Relaxed structures: Ru2NiAl3

A uniaxial stress strained Ru2NiAl3 along [100]. Positive strain is tensile. The atoms and the rest of the lattice relaxed, so that the only stress is the imposed one.

Ru2NiAl3 (Pmmm), +0.75% uniaxial strain along [100], relaxed in PBE:
{"group": "Pmmm", "cell": {"a": 3.056, "b": 4.14, "c": 12.46}, "sites": [["Al", "1a", 0, 0, 0], ["Al", "1g", 0, 0.5, 0.5], ["Al", "2q", 0, 0, 0.3352], ["Al", "2r", 0, 0.5, 0.1666], ["Ni", "2t", 0.5, 0.5, 0.3368], ["Ru", "1d", 0.5, 0, 0.5], ["Ru", "1f", 0.5, 0.5, 0], ["Ru", "2s", 0.5, 0, 0.1756]]}

Ru2NiAl3 (Pmmm), +1.5% uniaxial strain along [100], relaxed in PBE:
{"group": "Pmmm", "cell": {"a": 3.079, "b": 4.131, "c": 12.436}, "sites": [["Al", "1a", 0, 0, 0], ["Al", "1g", 0, 0.5, 0.5], ["Al", "2q", 0, 0, 0.3352], ["Al", "2r", 0, 0.5, 0.1665], ["Ni", "2t", 0.5, 0.5, 0.3369], ["Ru", "1d", 0.5, 0, 0.5], ["Ru", "1f", 0.5, 0.5, 0], ["Ru", "2s", 0.5, 0, 0.1759]]}

Ru2NiAl3 (Pmmm), +2.25% uniaxial strain along [100], relaxed in PBE:
{"group": "Pmmm", "cell": {"a": 3.101, "b": 4.123, "c": 12.412}, "sites": [["Al", "1a", 0, 0, 0], ["Al", "1g", 0, 0.5, 0.5], ["Al", "2q", 0, 0, 0.3352], ["Al", "2r", 0, 0.5, 0.1664], ["Ni", "2t", 0.5, 0.5, 0.337], ["Ru", "1d", 0.5, 0, 0.5], ["Ru", "1f", 0.5, 0.5, 0], ["Ru", "2s", 0.5, 0, 0.1761]]}

Ru2NiAl3 (Pmmm), +2.25% uniaxial strain along [100], other dimensions held, relaxed in PBE:
{"group": "Pmmm", "cell": {"a": 3.101, "b": 4.15, "c": 12.485}, "sites": [["Al", "1a", 0, 0, 0], ["Al", "1g", 0, 0.5, 0.5], ["Al", "2q", 0, 0, 0.3351], ["Al", "2r", 0, 0.5, 0.1662], ["Ni", "2t", 0.5, 0.5, 0.3369], ["Ru", "1d", 0.5, 0, 0.5], ["Ru", "1f", 0.5, 0.5, 0], ["Ru", "2s", 0.5, 0, 0.1761]]}
